Relaxed structures: ZrC

In ZrC, one Zr atom in 16 was replaced by Li, Co or Ga. All runs used one cell of 32 atoms, in which the atoms and the lattice relaxed.

Li substituting for Zr in ZrC (Fm-3m), 1 in 16, relaxed in r2SCAN:
{"group": "Im-3m", "cell": {"a": 9.416}, "sites": [["C", "8c", 0.25, 0.25, 0.25], ["C", "12d", 0, 0.25, 0.5], ["C", "12e", 0, 0, 0.2588], ["Li", "2a", 0, 0, 0], ["Zr", "6b", 0, 0, 0.5], ["Zr", "24h", 0, 0.2484, 0.2484]]}

Li substituting for Zr in ZrC (Fm-3m), 1 in 16, relaxed in PBEsol:
{"group": "Im-3m", "cell": {"a": 9.33}, "sites": [["C", "8c", 0.25, 0.25, 0.25], ["C", "12d", 0, 0.25, 0.5], ["C", "12e", 0, 0, 0.258], ["Li", "2a", 0, 0, 0], ["Zr", "6b", 0, 0, 0.5], ["Zr", "24h", 0, 0.2486, 0.2486]]}

Co substituting for Zr in ZrC (Fm-3m), 1 in 16, relaxed in r2SCAN:
{"group": "Im-3m", "cell": {"a": 9.366}, "sites": [["C", "8c", 0.25, 0.25, 0.25], ["C", "12d", 0, 0.25, 0.5], ["C", "12e", 0, 0, 0.247], ["Co", "2a", 0, 0, 0], ["Zr", "6b", 0, 0, 0.5], ["Zr", "24h", 0, 0.2481, 0.2481]]}

Co substituting for Zr in ZrC (Fm-3m), 1 in 16, relaxed in PBEsol:
{"group": "Im-3m", "cell": {"a": 9.28}, "sites": [["C", "8c", 0.25, 0.25, 0.25], ["C", "12d", 0, 0.25, 0.5], ["C", "12e", 0, 0, 0.2456], ["Co", "2a", 0, 0, 0], ["Zr", "6b", 0, 0, 0.5], ["Zr", "24h", 0, 0.2483, 0.2483]]}

Ga substituting for Zr in ZrC (Fm-3m), 1 in 16, relaxed in r2SCAN:
{"group": "Im-3m", "cell": {"a": 9.401}, "sites": [["C", "8c", 0.25, 0.25, 0.25], ["C", "12d", 0, 0.25, 0.5], ["C", "12e", 0, 0, 0.252], ["Ga", "2a", 0, 0, 0], ["Zr", "6b", 0, 0, 0.5], ["Zr", "24h", 0, 0.2488, 0.2488]]}

Ga substituting for Zr in ZrC (Fm-3m), 1 in 16, relaxed in PBEsol:
{"group": "Im-3m", "cell": {"a": 9.318}, "sites": [["C", "8c", 0.25, 0.25, 0.25], ["C", "12d", 0, 0.25, 0.5], ["C", "12e", 0, 0, 0.2518], ["Ga", "2a", 0, 0, 0], ["Zr", "6b", 0, 0, 0.5], ["Zr", "24h", 0, 0.2489, 0.2489]]}
